Relaxed structures: InSbSe3

Sheets with different numbers of (0001) layers were taken from layered InSbSe3, stacked as in the bulk. Each sheet stands free in vacuum, and its atoms and in-plane lattice relaxed.

InSbSe3 (R3m), relaxed in PBEsol+D3(BJ) (GPAW):
{"group": "R3m", "cell": {"a": 3.953, "c": 26.683}, "sites": [["In", "3a", 0, 0, 0.4013], ["Sb", "3a", 0, 0, 0.6002], ["Se", "3a", 0, 0, 0.0037], ["Se", "3a", 0, 0, 0.2094], ["Se", "3a", 0, 0, 0.7854]]}

A sheet of InSbSe3 (R3m), 1 layer, relaxed in r2SCAN+D3(BJ) (our DFT code):
5
Lattice="3.9966 0 0 -1.9983 3.4612 0 0 0 19.6722" pbc="T T F"
Se 1.998 1.154 6.555
Sb 0 2.307 8.093
Se 0 0 9.984
In 1.998 1.154 11.799
Se 0 2.307 13.111

A sheet of InSbSe3 (R3m), 1 layer, relaxed in rVV10 (VASP):
5
Lattice="4.084 0 0 -2.042 3.5369 0 0 0 19.6722" pbc="T T F"
Se 2.042 1.179 6.473
Sb 0 2.358 8.045
Se 0 0 9.982
In 2.042 1.179 11.847
Se 0 2.358 13.195

A sheet of InSbSe3 (R3m), 1 layer, relaxed in PBEsol+D3(BJ) (GPAW):
5
Lattice="3.9311 0 0 -1.9656 3.4045 0 0 0 19.6722" pbc="T T F"
Se 1.966 1.135 6.564
Sb 0 2.27 8.122
Se 0 0 9.978
In 1.966 1.135 11.77
Se 0 2.27 13.106

A sheet of InSbSe3 (R3m), 2 layers, relaxed in r2SCAN+D3(BJ) (our DFT code):
10
Lattice="4.0003 0 0 -2.0001 3.4643 0 0 0 29.0646" pbc="T T F"
Se 2 1.155 6.497
Sb 0 2.31 8.031
Se 0 0 9.923
In 2 1.155 11.73
Se 0 2.31 13.042
Se 0 0 16.016
Sb 2 1.155 17.552
Se 0 2.31 19.439
In 0 0 21.252
Se 2 1.155 22.562

A sheet of InSbSe3 (R3m), 2 layers, relaxed in rVV10 (VASP):
10
Lattice="4.099 0 0 -2.0495 3.5499 0 0 0 29.0646" pbc="T T F"
Se 2.05 1.183 6.473
Sb 0 2.367 8.035
Se 0 0 9.969
In 2.05 1.183 11.818
Se 0 2.367 13.168
Se 0 0 15.894
Sb 2.05 1.183 17.462
Se 0 2.367 19.389
In 0 0 21.247
Se 2.05 1.183 22.588

A sheet of InSbSe3 (R3m), 2 layers, relaxed in PBEsol+D3(BJ) (GPAW):
10
Lattice="3.9411 0 0 -1.9706 3.4131 0 0 0 29.0646" pbc="T T F"
Se 1.971 1.138 6.778
Sb 0 2.275 8.327
Se 0 0 10.182
In 1.971 1.138 11.953
Se 0 2.275 13.293
Se 0 0 15.771
Sb 1.971 1.138 17.325
Se 0 2.275 19.171
In 0 0 20.956
Se 1.971 1.138 22.287
